Relaxed structures: BaZnIn6

One point defect at a time was put into BaZnIn6: In vacancy (next to 3 In and 2 Zn); H interstitial. The perfect cell has 32 atoms. Its lattice was held, and the atoms relaxed.

BaZnIn6 (P4/mmm), relaxed in r2SCAN+D3(BJ)-ATM:
{"group": "P4/mmm", "cell": {"a": 4.996, "c": 8.729}, "sites": [["Ba", "1a", 0, 0, 0], ["In", "2h", 0.5, 0.5, 0.1596], ["In", "4i", 0, 0.5, 0.3326], ["Zn", "1b", 0, 0, 0.5]]}

A neutral In vacancy (next to 3 In and 2 Zn) in BaZnIn6 (P4/mmm), 32-atom cell, relaxed in r2SCAN:
{"group": "Imm2", "cell": {"a": 10.056, "b": 10.056, "c": 17.531}, "sites": [["Ba", "4c", 0.2441, 0.5, 0.7505], ["Ba", "4c", 0.2478, 0.5, 0.251], ["In", "2a", 0, 0, 0.0849], ["In", "2a", 0, 0, 0.5601], ["In", "2a", 0, 0, 0.9172], ["In", "2b", 0, 0.5, 0.086], ["In", "2b", 0, 0.5, 0.4109], ["In", "2b", 0, 0.5, 0.5836], ["In", "2b", 0, 0.5, 0.9168], ["In", "4d", 0, 0.2245, 0.3382], ["In", "4d", 0, 0.2399, 0.6675], ["In", "4d", 0, 0.2487, 0.8284], ["In", "4d", 0, 0.2501, 0.1765], ["In", "8e", 0.247, 0.2475, 0.0842], ["In", "8e", 0.2496, 0.2446, 0.417], ["Zn", "4c", 0.246, 0.5, 0.4979], ["Zn", "4c", 0.2471, 0.5, 0]]}

A neutral In vacancy (next to 3 In and 2 Zn) in BaZnIn6 (P4/mmm), 32-atom cell, relaxed in PBEsol:
{"group": "Imm2", "cell": {"a": 9.937, "b": 9.937, "c": 17.409}, "sites": [["Ba", "4c", 0.2358, 0.5, 0.7449], ["Ba", "4c", 0.2487, 0, 0.7498], ["In", "2a", 0, 0, 0.0869], ["In", "2a", 0, 0, 0.5575], ["In", "2a", 0, 0, 0.9173], ["In", "2b", 0, 0.5, 0.0897], ["In", "2b", 0, 0.5, 0.4033], ["In", "2b", 0, 0.5, 0.58], ["In", "2b", 0, 0.5, 0.9163], ["In", "4d", 0, 0.1618, 0.3497], ["In", "4d", 0, 0.239, 0.6639], ["In", "4d", 0, 0.2484, 0.1879], ["In", "4d", 0, 0.2489, 0.8253], ["In", "8e", 0.239, 0.2502, 0.0843], ["In", "8e", 0.2497, 0.2522, 0.4151], ["Zn", "4c", 0.2444, 0.5, 0.9977], ["Zn", "4c", 0.2446, 0.5, 0.4982]]}

A neutral In vacancy (next to 3 In and 2 Zn) in BaZnIn6 (P4/mmm), 32-atom cell, relaxed in r2SCAN+D3(BJ)-ATM:
{"group": "Imm2", "cell": {"a": 9.993, "b": 9.993, "c": 17.457}, "sites": [["Ba", "4c", 0.2435, 0, 0.7501], ["Ba", "4c", 0.2476, 0, 0.2511], ["In", "2a", 0, 0, 0.0862], ["In", "2a", 0, 0, 0.4101], ["In", "2a", 0, 0, 0.5834], ["In", "2a", 0, 0, 0.9166], ["In", "2b", 0, 0.5, 0.0852], ["In", "2b", 0, 0.5, 0.5596], ["In", "2b", 0, 0.5, 0.9173], ["In", "4d", 0, 0.25, 0.1775], ["In", "4d", 0, 0.2515, 0.8279], ["In", "4d", 0, 0.2607, 0.6673], ["In", "4d", 0, 0.281, 0.3391], ["In", "8e", 0.2463, 0.2519, 0.0843], ["In", "8e", 0.2499, 0.2456, 0.9169], ["Zn", "4c", 0.2459, 0, 0.4982], ["Zn", "4c", 0.2469, 0, 0.9994]]}

A neutral H interstitial in BaZnIn6 (P4/mmm), 32-atom cell, relaxed in r2SCAN:
33
Lattice="0 10.0561 0 -10.0561 0 0 5.028 5.028 8.7653" pbc="T T T"
Ba -5.055 5.038 0.113
Ba -0.027 10.065 0.116
In -7.547 2.513 1.388
In -2.546 2.512 1.391
In -7.547 7.568 1.386
In -2.546 7.567 1.39
In -5.049 2.487 2.932
In -0.016 2.561 2.887
In -7.619 5.041 2.883
In -2.509 5.04 2.886
In -0.017 7.509 2.886
In -5.05 7.588 2.934
In -7.536 10.067 2.936
In -2.574 10.067 2.931
Zn -5.058 5.04 4.231
Zn -0.018 10.065 4.241
Zn -5.025 10.073 4.337
Zn -0.03 5.037 4.379
In -2.546 5.034 5.828
In 2.503 5.033 5.824
In -0.043 7.563 5.827
In -0.042 12.571 5.828
In -5.07 7.351 5.862
In -2.316 10.061 5.857
In 2.323 10.062 5.867
In -5.069 12.795 5.859
H -5.209 10.026 5.975
In -2.57 7.56 7.347
In 2.475 7.55 7.35
In -2.571 12.561 7.346
In 2.478 12.57 7.349
Ba -0.029 5.037 8.698
Ba -5.061 10.064 8.667

A neutral H interstitial in BaZnIn6 (P4/mmm), 32-atom cell, relaxed in PBEsol:
33
Lattice="0 9.9366 0 -9.9366 0 0 4.9683 4.9683 8.7043" pbc="T T T"
Ba -4.996 4.978 0.09
Ba -0.026 9.946 0.091
In -7.466 2.482 1.369
In -2.52 2.484 1.371
In -7.465 7.477 1.368
In -2.52 7.475 1.371
In -4.994 2.47 2.898
In -0.022 2.533 2.865
In -7.524 4.98 2.86
In -2.471 4.98 2.864
In -0.022 7.421 2.864
In -4.994 7.49 2.901
In -7.449 9.947 2.906
In -2.526 9.947 2.895
Zn -4.996 4.98 4.215
Zn -0.018 9.946 4.225
Zn -4.963 9.956 4.296
Zn -0.03 4.977 4.366
In -2.525 4.974 5.794
In 2.471 4.974 5.788
In -5.004 7.301 5.821
In -0.037 7.475 5.792
In -2.335 9.943 5.815
In 2.318 9.943 5.828
In -0.037 12.418 5.794
In -5.004 12.603 5.817
H -5.146 9.897 5.959
In -2.53 7.469 7.307
In 2.45 7.459 7.309
In -2.533 12.415 7.307
In 2.454 12.424 7.308
Ba -0.028 4.978 8.632
Ba -5.001 9.944 8.626

A neutral H interstitial in BaZnIn6 (P4/mmm), 32-atom cell, relaxed in r2SCAN+D3(BJ)-ATM:
33
Lattice="0 9.993 0 -9.993 0 0 4.9965 4.9965 8.7287" pbc="T T T"
Ba -5.024 5.006 0.105
Ba -0.026 10.002 0.108
In -7.497 2.496 1.378
In -2.527 2.496 1.382
In -7.497 7.522 1.377
In -2.528 7.521 1.382
In -5.016 2.471 2.918
In -0.014 2.542 2.874
In -7.573 5.009 2.868
In -2.496 5.009 2.873
In -5.016 7.54 2.919
In -0.015 7.463 2.873
In -7.49 10.005 2.922
In -2.555 10.004 2.917
Zn -5.028 5.007 4.212
Zn -0.018 10.001 4.226
Zn -4.993 10.008 4.323
Zn -0.031 5.005 4.362
In -2.53 5.002 5.803
In 2.49 5.002 5.798
In -5.039 7.308 5.836
In -0.043 7.517 5.803
In -2.309 9.998 5.833
In 2.316 9.998 5.843
In -0.043 12.491 5.804
In -5.039 12.709 5.834
H -5.182 9.968 5.96
In -2.556 7.512 7.319
In 2.458 7.502 7.322
In -2.557 12.483 7.318
In 2.461 12.492 7.321
Ba -5.03 10.001 8.64
Ba -0.028 5.006 8.663
